Relaxed structures: Cs3Sb2Cl9

In Cs3Sb2Cl9, one Sb atom in 4 was replaced by Ge or Hg. All runs used one cell of 28 atoms, in which the atoms and the lattice relaxed.

Ge substituting for Sb in Cs3Sb2Cl9 (P-3m1), 1 in 4, spin-polarized, relaxed in r2SCAN (VASP):
28
Lattice="7.5557 0 0 -3.7778 6.5434 0 0 0 18.4365" pbc="T T T"
Cs 0 0 0.016
Cl 3.778 0.002 0.014
Cl 1.891 3.271 0.014
Cl 5.665 3.271 0.014
Sb 3.778 2.181 1.767
Cs 0 4.362 3.139
Cl 1.965 1.134 3.153
Cl 5.591 1.134 3.153
Cl 3.778 4.275 3.153
Cs 3.778 2.181 6.227
Cl 0 2.385 6.266
Cl -1.712 5.351 6.266
Cl 1.712 5.351 6.266
Ge 0 4.362 7.483
Cs 0 0 9.174
Cl -1.82 3.311 9.183
Cl 1.82 3.311 9.183
Cl 0 6.464 9.183
Sb 3.778 2.181 10.782
Cl 1.999 1.154 12.211
Cl 5.556 1.154 12.211
Cl 3.778 4.235 12.211
Cs 0 4.362 12.211
Cs 3.778 2.181 15.323
Cl 0 2.271 15.312
Cl -1.811 5.408 15.312
Cl 1.811 5.408 15.312
Sb 0 4.362 16.698

Ge substituting for Sb in Cs3Sb2Cl9 (P-3m1), 1 in 4, spin-polarized, relaxed in PBEsol (VASP):
28
Lattice="7.4673 0 0 -3.7336 6.4668 0 0 0 18.2512" pbc="T T T"
Cs 0 0 0.018
Cl 3.734 0.002 0.011
Cl 1.869 3.232 0.011
Cl 5.599 3.232 0.011
Sb 3.734 2.156 1.74
Cl 1.922 1.11 3.128
Cl 5.545 1.11 3.128
Cl 3.734 4.247 3.128
Cs 0 4.311 3.16
Cs 3.734 2.156 6.133
Cl 0 2.334 6.195
Cl -1.712 5.3 6.195
Cl 1.712 5.3 6.195
Ge 0 4.311 7.432
Cs 0 0 9.055
Cl -1.805 3.269 9.104
Cl 1.805 3.269 9.104
Cl 0 6.395 9.104
Sb 3.734 2.156 10.655
Cl 1.961 1.132 12.093
Cl 5.507 1.132 12.093
Cl 3.734 4.203 12.093
Cs 0 4.311 12.117
Cl 0 2.22 15.148
Cs 3.734 2.156 15.13
Cl -1.811 5.357 15.148
Cl 1.811 5.357 15.148
Sb 0 4.311 16.537

Hg substituting for Sb in Cs3Sb2Cl9 (P-3m1), 1 in 4, spin-polarized, relaxed in r2SCAN (VASP):
28
Lattice="7.5526 0 0 -3.7763 6.5407 0 0 0 18.5402" pbc="T T T"
Cs 0 0 0
Sb 3.776 2.18 1.712
Cl 1.989 1.148 3.079
Cl 5.563 1.148 3.079
Cl 3.776 4.244 3.079
Cs 0 4.36 3.437
Cl 0 2.103 6.298
Cs 3.776 2.18 6.254
Cl -1.955 5.489 6.298
Cl 1.955 5.489 6.298
Hg 0 4.36 7.395
Cs 0 0 9.107
Cl 3.776 0.026 9.374
Cl 1.911 3.257 9.374
Cl 5.642 3.257 9.374
Sb 3.776 2.18 10.864
Cl 2.001 1.155 12.294
Cl 5.552 1.155 12.294
Cl 3.776 4.23 12.294
Cs 0 4.36 12.313
Cs 3.776 2.18 15.396
Cl 0 2.282 15.402
Cl -1.8 5.4 15.402
Cl 1.8 5.4 15.402
Sb 0 4.36 16.807
Cl -1.883 3.274 18.492
Cl 1.883 3.274 18.492
Cl 0 6.534 18.492

Hg substituting for Sb in Cs3Sb2Cl9 (P-3m1), 1 in 4, spin-polarized, relaxed in PBEsol (VASP):
28
Lattice="7.4584 0 0 -3.7292 6.4591 0 0 0 18.394" pbc="T T T"
Cs 0 0 0.012
Sb 3.729 2.153 1.676
Cl 1.945 1.123 3.049
Cl 5.514 1.123 3.049
Cl 3.729 4.214 3.049
Cs 0 4.306 3.511
Cs 3.729 2.153 6.206
Cl 0 2.084 6.254
Cl -1.925 5.417 6.254
Cl 1.925 5.417 6.254
Hg 0 4.306 7.424
Cs 0 0 8.997
Cl -1.862 3.231 9.288
Cl 1.862 3.231 9.288
Cl 0 6.457 9.288
Sb 3.729 2.153 10.783
Cl 1.959 1.131 12.214
Cl 5.5 1.131 12.214
Cl 3.729 4.197 12.214
Cs 0 4.306 12.209
Cs 3.729 2.153 15.234
Cl 0 2.235 15.263
Cl -1.794 5.342 15.263
Cl 1.794 5.342 15.263
Sb 0 4.306 16.669
Cl 3.729 0.003 18.328
Cl 1.867 3.228 18.328
Cl 5.591 3.228 18.328
